Relaxed structures: NiWO4

Films of NiWO4 with (001) faces were cut to different thicknesses. Each has the bulk's composition, and bare surfaces. The in-plane lattice was held at the bulk's, and all atoms relaxed.

The (001) surface of NiWO4 (P2/c), 7.4 Å film, spin-polarized, relaxed in PBE (VASP):
18
Lattice="5.7128 0 0 0 4.6148 0 0 0 19.7498" pbc="T T F"
O 0.464 3.758 6.508
O 3.427 3.51 6.581
Ni 1.988 2.447 7.379
W 4.739 4.371 7.433
O 3.701 1.288 7.908
O 0.706 1.023 8.321
O 2.216 3.415 9.1
O 5.033 3.543 9.062
Ni 3.714 2.3 9.875
W 1.064 4.607 9.875
O 5.033 1.057 10.688
O 2.216 1.185 10.65
O 0.706 3.577 11.429
O 3.701 3.312 11.842
W 4.739 0.229 12.316
Ni 1.988 2.153 12.371
O 0.464 0.842 13.241
O 3.427 1.09 13.169

The (001) surface of NiWO4 (P2/c), 9.9 Å film, spin-polarized, relaxed in PBE (VASP):
24
Lattice="5.7128 0 0 0 4.6148 0 0 0 22.2319" pbc="T T F"
O 3.333 3.517 6.547
O 0.391 3.816 6.497
Ni 1.878 2.527 7.384
W 4.639 4.36 7.424
O 3.649 1.294 7.915
O 0.656 1.087 8.318
O 4.958 3.531 9.024
O 2.085 3.448 9.117
Ni 3.692 2.226 9.806
W 0.994 0.136 9.875
O 5.078 0.978 10.734
O 2.201 1.215 10.665
O 0.635 3.617 11.498
O 3.512 3.38 11.567
Ni 2.021 2.368 12.426
W 4.719 4.459 12.357
O 3.628 1.147 13.115
O 0.755 1.064 13.208
O 5.057 3.508 13.914
O 2.064 3.301 14.317
W 1.074 0.235 14.808
Ni 3.835 2.068 14.848
O 5.322 0.779 15.735
O 2.38 1.078 15.685
